Cubic Hf2ZnGa from first principles

This crystal was modelled from Hf2CuGa (Fm-3m) by replacing Cu by Zn.

How was it computed?
r2SCAN: meta-GGA DFT (our DFT code), gave the structure
PBEsol: plane-wave DFT (our DFT code), relaxed for itself

Computing times, on virtual CPUs of a shared AMD EPYC server
Method | k-points | One run
r2SCAN (our DFT code) | 11×11×11 | 25 s on 1 CPU
PBEsol (our DFT code) | 11×11×11 | 11 s on 1 CPU
r2SCAN+SOC (VASP) | 11×11×11 | not given
HSE06 (our DFT code) | 9×9×9 | 24 s on 6 CPUs
One run is the wall time to compute the 4-atom cell from scratch, at fixed geometry with those k-points, plus any analysis of its bands, orbitals and charges, which differs between methods.

A machine-learned potential finds that this structure, once disturbed, distorts and gains at least 50 meV per atom. The plasma energy is the unscreened one, from the bands' slopes on the Fermi surface, which was sampled on a fine grid of its own, and not on the k-mesh. It is not the plasmon's energy, which is shifted by transitions between bands. Among metals that have been measured, Drude fits to optical data mostly come within 10% of such values for simple and noble metals. They are up to about 40% lower for transition metals and their compounds, and lower still for strongly correlated ones. Spin-orbit coupling can matter with Hf: in tests on metals with 5d elements, it lowered the plasma energy by 5% typically and 17% at most. The product ρλ of resistivity and mean free path follows from the Fermi surface alone, which was sampled on a fine grid of its own, and not on the k-mesh. It assumes one mean free path λ for all electrons, and gives neither ρ nor λ by itself. The smaller it is, the less resistivity a thin film's or wire's surfaces add. As a guide to real films it is rough: among metals that have been measured, fits to resistivity against thickness match it for some, and are larger for most, at times tenfold. Spin-orbit coupling can matter with Hf: in tests on W and Pt, it raised ρλ by 10 to 25%.

What does the calculation predict?
Property | r2SCAN | PBEsol
Formation energy (eV/atom) | −0.280 | −0.275
Volume per atom (Å³) | 17.88 | 17.54
Drude plasma energy (mean over directions), in eV | 4.97 | 5.06
Resistivity times mean free path, ρλ (mean over directions), in 10⁻¹⁶ Ω m² | 10.4 | 9.6

It has no band gap in r2SCAN, and the states at the Fermi level are mainly Hf d. It has none in HSE06 either.

What is known of its stability?
At 0 K, PBEsol finds it unstable against strain.

Where are the atoms?
The crystal is cubic (Fm-3m). Its primitive cell in POSCAR format:
Hf2ZnGa
1.0
0 3.2946 3.2946
3.2946 0 3.2946
3.2946 3.2946 0
Zn Ga Hf
1 1 2
Direct
0 0 0
0.5 0.5 0.5
0.25 0.25 0.25
0.75 0.75 0.75